Relaxed structures: Ge6S3SeTe2

In Ge6S3SeTe2, one Te atom in 4 (site 1 of 2) was replaced by As, Sb or Bi. All runs used one cell of 24 atoms, in which the atoms and the lattice relaxed.

Ge6S3SeTe2 (P1), relaxed in PBEsol (our DFT code):
24
Lattice="0.0116 7.8779 -0.0128 2.4154 3.9537 -6.8677 -10.0712 -1.9847 0.2392" pbc="T T T"
Ge -4.503 7.901 -6.656
Ge -4.509 3.962 -6.649
S -6.604 3.906 -4.891
S -6.599 7.845 -4.897
Te 0.178 3.938 -4.804
Te 0.184 7.877 -4.81
Se -3.306 1.968 -4.708
Se -3.3 5.907 -4.715
Ge -5.548 1.981 -3.509
Ge -5.542 5.92 -3.515
Ge -2.202 3.969 -3.251
Ge -2.196 7.908 -3.257
Ge -8.469 3.928 -3.239
Ge -8.463 7.867 -3.246
Te -4.597 -0.019 -1.454
Te -4.591 3.92 -1.461
S -1.101 1.946 -1.394
S -1.096 5.885 -1.4
S -7.905 1.96 -1.038
S -7.899 5.899 -1.045
Ge -3.123 1.96 -0.068
Ge -3.117 5.899 -0.075
Ge -10.026 1.986 0.157
Ge -10.02 5.924 0.15

Ge6S3SeTe2 (P1), relaxed in LDA (CP2K):
24
Lattice="0.0459 7.8538 -0.0473 2.395 3.9823 -6.8011 -10.0083 -2.0237 0.215" pbc="T T T"
Ge -4.461 3.999 -6.611
Ge -4.438 7.926 -6.635
S -6.554 7.762 -4.857
S -6.577 3.835 -4.833
Te 0.185 3.933 -4.768
Te 0.208 7.86 -4.792
Se -3.288 1.96 -4.694
Se -3.265 5.886 -4.717
Ge -5.518 1.987 -3.495
Ge -5.495 5.913 -3.519
Ge -2.164 4.006 -3.267
Ge -2.141 7.933 -3.291
Ge -8.445 3.887 -3.209
Ge -8.422 7.814 -3.232
Te -4.542 3.871 -1.463
Te -4.565 -0.056 -1.439
S -1.084 1.9 -1.399
S -1.061 5.827 -1.423
S -7.828 1.926 -1.075
S -7.805 5.852 -1.098
Ge -3.102 1.933 -0.082
Ge -3.079 5.86 -0.106
Ge -9.953 -1.946 0.124
Ge -9.93 1.981 0.101

As substituting for Te (site 1 of 2) in Ge6S3SeTe2 (P1), 1 in 4, relaxed in PBEsol (our DFT code):
24
Lattice="0.0252 7.7478 -0.023 2.3002 3.9028 -6.6416 -10.1042 -1.9698 0.0581" pbc="T T T"
Ge -4.687 3.841 -6.593
Ge -0.776 5.772 -6.625
S -6.765 3.835 -4.763
As 0.104 3.893 -4.769
S -6.739 7.77 -4.777
Se -3.383 1.938 -4.717
Se -3.373 5.802 -4.703
Te 0.122 7.773 -4.721
Ge -5.636 1.959 -3.409
Ge -2.123 3.884 -3.363
Ge -5.641 5.784 -3.402
Ge -8.76 0.147 -3.315
Ge -8.782 3.709 -3.315
Ge -2.306 7.734 -3.289
Te -4.613 -0.007 -1.452
Te -4.508 3.871 -1.465
S -1.071 1.924 -1.355
S -1.059 5.802 -1.389
S -7.881 1.918 -1.302
S -7.899 5.788 -1.275
Ge -10.057 1.904 -0.038
Ge -6.891 3.899 0.019
Ge -3.076 5.87 -0.005
Ge 0.009 7.73 -0.033

As substituting for Te (site 1 of 2) in Ge6S3SeTe2 (P1), 1 in 4, relaxed in LDA (CP2K):
24
Lattice="0.0218 7.688 -0.0218 2.2729 3.8707 -6.633 -9.9885 -1.9505 0.0585" pbc="T T T"
Ge -4.623 3.817 -6.593
Ge -0.789 5.727 -6.621
As 0.11 3.861 -4.753
Se -3.342 1.923 -4.708
S -6.688 3.802 -4.738
Se -3.337 5.759 -4.697
S -6.667 7.702 -4.748
Te 0.121 7.709 -4.704
Ge -5.578 1.943 -3.419
Ge -2.082 3.865 -3.377
Ge -5.596 5.741 -3.419
Ge -8.675 0.147 -3.301
Ge -8.692 3.683 -3.306
Ge -2.273 7.682 -3.3
Te -4.453 3.839 -1.457
Te -4.556 -0.01 -1.446
S -1.046 5.757 -1.376
S -7.793 1.904 -1.286
S -1.059 1.902 -1.345
S -7.816 5.747 -1.267
Ge -9.937 1.901 -0.046
Ge -6.799 3.876 0.019
Ge -3.059 5.824 -0.006
Ge 0.004 7.681 -0.05

Sb substituting for Te (site 1 of 2) in Ge6S3SeTe2 (P1), 1 in 4, relaxed in PBEsol (our DFT code):
24
Lattice="0.0189 7.799 -0.019 2.3596 3.9231 -6.7441 -10.1477 -1.9745 0.1303" pbc="T T T"
Ge -4.639 3.894 -6.617
Ge -4.583 7.841 -6.638
S -6.739 3.889 -4.823
Sb 0.109 3.908 -4.805
S -6.727 7.756 -4.843
Te 0.134 7.812 -4.782
Se -3.393 1.954 -4.707
Se -3.38 5.854 -4.706
Ge -5.63 1.964 -3.437
Ge -5.634 5.834 -3.446
Ge -8.677 3.849 -3.285
Ge -2.219 3.92 -3.315
Ge -8.645 7.827 -3.302
Ge -2.279 7.806 -3.275
Te -4.632 -0.008 -1.452
Te -4.607 3.883 -1.468
S -1.085 1.925 -1.381
S -1.075 5.845 -1.407
S -7.931 1.935 -1.183
S -7.928 5.843 -1.19
Ge -3.076 5.879 -0.063
Ge 0.02 7.806 -0.081
Ge -3.084 1.907 -0.038
Ge -10.073 1.946 0.059

Sb substituting for Te (site 1 of 2) in Ge6S3SeTe2 (P1), 1 in 4, relaxed in LDA (CP2K):
24
Lattice="0.0354 7.7495 -0.0383 2.3412 3.92 -6.7219 -10.0455 -1.9841 0.1314" pbc="T T T"
Ge -4.569 3.895 -6.604
Ge -4.504 7.819 -6.629
S -6.667 3.835 -4.786
Sb 0.127 3.888 -4.786
S -6.646 7.677 -4.818
Te 0.153 7.766 -4.768
Se -3.355 1.941 -4.694
Se -3.332 5.816 -4.705
Ge -5.572 5.801 -3.464
Ge -5.577 1.959 -3.441
Ge -8.596 3.808 -3.268
Ge -2.171 3.922 -3.328
Ge -8.556 7.769 -3.292
Ge -2.227 7.783 -3.299
Te -4.545 3.84 -1.467
Te -4.585 -0.027 -1.442
S -1.075 1.89 -1.38
S -1.049 5.789 -1.412
S -7.844 1.906 -1.18
S -7.83 5.791 -1.2
Ge -3.045 5.834 -0.078
Ge 0.043 7.782 -0.118
Ge -9.96 1.938 0.035
Ge -3.065 1.885 -0.044

Bi substituting for Te (site 1 of 2) in Ge6S3SeTe2 (P1), 1 in 4, relaxed in PBEsol (our DFT code):
24
Lattice="-0.0023 7.8052 0.0082 2.4879 3.8937 -7.15 -9.8626 -1.9478 0.4214" pbc="T T T"
Ge -4.29 3.888 -6.768
Ge -4.287 7.808 -6.763
S -6.349 3.953 -5.075
S -6.323 7.786 -5.046
Bi 0.222 3.895 -4.927
Te 0.263 7.801 -4.934
Se -3.172 1.95 -4.728
Se -3.138 5.842 -4.738
Ge -5.407 1.934 -3.587
Ge -5.41 5.851 -3.608
Ge -8.07 3.925 -3.308
Ge -2.113 3.892 -3.272
Ge -8.079 7.773 -3.306
Ge -2.079 7.77 -3.246
Te -4.522 0.01 -1.483
Te -4.501 3.912 -1.456
S -1.086 1.935 -1.387
S -1.092 5.898 -1.395
S -7.77 1.961 -0.836
S -7.812 5.849 -0.81
Ge -3.056 1.922 -0.038
Ge -3.043 5.891 -0.042
Ge -0.034 7.802 -0.026
Ge -9.836 1.925 0.374

Bi substituting for Te (site 1 of 2) in Ge6S3SeTe2 (P1), 1 in 4, relaxed in r2SCAN (our DFT code) (doubtful: it relaxed to a cell whose proportions differ from the given one's by over 8%):
24
Lattice="-0.0005 7.8137 0.0133 2.4355 3.8945 -7.7898 -9.8143 -1.9519 0.4016" pbc="T T T"
Ge -4.254 3.89 -7.499
Ge -4.245 7.809 -7.485
Bi 0.165 3.901 -5.474
S -6.282 3.944 -5.42
S -6.272 7.788 -5.393
Te 0.211 7.813 -5.413
Se -3.155 1.939 -5.044
Se -3.121 5.851 -5.049
Ge -5.443 1.931 -4.023
Ge -5.435 5.85 -4.018
Ge -8.148 3.916 -3.817
Ge -8.156 7.798 -3.809
Ge -2.086 3.895 -3.703
Ge -2.079 7.788 -3.663
Te -4.47 0.013 -1.639
Te -4.44 3.916 -1.599
S -1.022 1.934 -1.352
S -1.034 5.888 -1.353
S -7.746 1.953 -0.814
S -7.769 5.854 -0.79
Ge -3.102 1.924 -0.174
Ge -3.1 5.9 -0.172
Ge -0.024 3.883 -0.048
Ge -0.077 7.802 -0.043

Bi substituting for Te (site 1 of 2) in Ge6S3SeTe2 (P1), 1 in 4, relaxed in LDA (CP2K):
24
Lattice="-0.0212 7.777 0.0231 2.4182 3.8598 -7.0252 -9.8084 -1.916 0.3449" pbc="T T T"
Ge -4.313 3.846 -6.699
Ge -4.325 7.757 -6.692
S -6.39 3.978 -4.97
Bi 0.195 3.876 -4.868
S -6.375 7.794 -4.934
Te 0.21 7.77 -4.847
Se -3.196 1.947 -4.715
Se -3.176 5.827 -4.715
Ge -5.411 1.918 -3.564
Ge -5.419 5.826 -3.573
Ge -8.145 3.913 -3.255
Ge -2.12 3.851 -3.297
Ge -2.099 7.717 -3.247
Ge -8.163 7.778 -3.242
Te -4.498 0.035 -1.456
S -1.072 1.954 -1.381
Te -4.488 3.92 -1.429
S -1.094 5.905 -1.386
S -7.72 1.963 -0.89
S -7.761 5.841 -0.87
Ge -3.045 1.937 -0.046
Ge -3.044 5.881 -0.044
Ge -0.031 7.74 -0.045
Ge -9.776 1.907 0.279
